Computed properties of AuSbS2 (P3m1)

This crystal was modelled from AuInS2 (P3m1; itself made from MgSe by substitution) by replacing In by Sb.

PBEsol: plane-wave DFT (GPAW), gave the structure
PET-MAD-S 1.6: machine-learned potential, relaxed for itself
r2SCAN: meta-GGA DFT (VASP), at the PBEsol geometry

Computing times, on virtual CPUs of a shared server
Method | k-points | One run
PBEsol (GPAW) | 11×11×6 | 1.8 min on 2 CPUs
r2SCAN (VASP) | 11×11×6 | not given
PET-MAD-S 1.6 | n/a | under 1 s on 1 CPU
One run is the wall time to compute the 4-atom cell from scratch, at fixed geometry with those k-points, plus any analysis of its bands, orbitals and charges, which differs between methods.

The cell's proportions changed by 23% as it relaxed. A machine-learned potential finds that this structure, once disturbed, distorts and gains at least 159 meV per atom. The formation energy's elemental references include the S8 molecule.

data_AuSbS2
_symmetry_space_group_name_H-M 'P3m1'
_symmetry_Int_Tables_number 156
_cell_length_a 4.458
_cell_length_b 4.458
_cell_length_c 5.861
_cell_angle_alpha 90
_cell_angle_beta 90
_cell_angle_gamma 120
loop_
_atom_site_label
_atom_site_fract_x
_atom_site_fract_y
_atom_site_fract_z
S1 0.3333 0.6667 0.9035
S2 0 0 0.3884
Sb1 0 0 0.9738
Au1 0.3333 0.6667 0.4843

Sb has 4 S at 2.43 to 2.61 Å; Au has 4 S at 2.46 to 2.63 Å.

Method | Band gap (eV) | Formation energy (eV/atom) | Volume per atom (Å³)
PBEsol | 0.00 | 0.063 | 25.22
PET-MAD-S 1.6 | n/a | 0.073 | 26.20
r2SCAN | 0.18 | n/a | n/a

It has no band gap in PBEsol.

At 0 K, PET-MAD-S 1.6 finds it unstable, with imaginary vibration at the zone centre (down to 77i cm⁻¹). In PBEsol it is unstable against its elements.